Computed properties of Sn2Sb2Te5 (P-1)

Sn2Sb2Te5 was built from Sn2Sb2Te5 (Cm; itself made from Ge2Sb2Te5 by substitution) by rearranging the Sn and Sb atoms into a pattern of space group P-1.

How was it computed?
PBEsol: plane-wave DFT (VASP), gave the structure
HSE06: hybrid DFT (VASP), at the PBEsol geometry
PET-MAD-S 1.6: machine-learned potential, relaxed for itself

Computing times, on virtual CPUs of a shared server
Method | k-points | Work | Runs | Total CPU time
PBEsol (VASP) | 5×5×3 | 4 cells of 18 atoms, relaxed | 45 | 19 h
MS2 (VASP) | 5×5×3 | 4 cells of 18 atoms, fixed geometry | 10 | 2.5 h
HSE06 (VASP) | 3×3×2 | 4 cells of 18 atoms, fixed geometry | 4 | 8.3 h
PET-MAD-S 1.6 | n/a | 4 cells of 18 atoms, relaxed, some with phonons and elastic constants | 161 | 1.9 min
This crystal was computed as one of a series. A total includes any relaxation, mostly from another method's geometry, and further runs for band edges, spin states, other properties or references, whose cells and meshes can differ.

The HSE06 k-mesh misses a band edge, which was reached by a step of 0.42 eV along the PBEsol bands. Spin-orbit coupling is left out of the properties listed below, though the crystal holds Te.

Where are the atoms?
The crystal is triclinic, P-1 (No. 2), with a = 7.530 Å, b = 7.561 Å, c = 11.522 Å, α = 102.6°, β = 109.1°, γ = 99.7°. Its sites are Sn 2i (0.281, 0.406, 0.2912), 2i (0.110, 0.320, 0.5989); Sb 2i (0.713, 0.092, 0.2097), 2i (0.122, 0.812, 0.1004); Te 2i (0.301, 0.150, 0.0474), 2i (0.695, 0.339, 0.4502), 2i (0.499, 0.236, 0.7443), 2i (0.886, 0.452, 0.1426), 2i (0.101, 0.051, 0.3482). Sn has 6 Te at 3.00 to 3.26 Å; Sb has 6 Te at 2.94 to 3.22 Å.

What does the calculation predict?
Property | Method and value
Band gap (eV) | PBEsol gives 0.06, HSE06 gives 0.28
Formation energy (eV/atom) | PBEsol gives −0.154, PET-MAD-S 1.6 gives −0.181
Volume per atom (Å³) | PBEsol gives 32.46, PET-MAD-S 1.6 gives 34.28
Bulk modulus (GPa) | PET-MAD-S 1.6 gives 24

What is known of its stability?
At 0 K, PET-MAD-S 1.6 finds no imaginary vibration in a supercell of 72 atoms.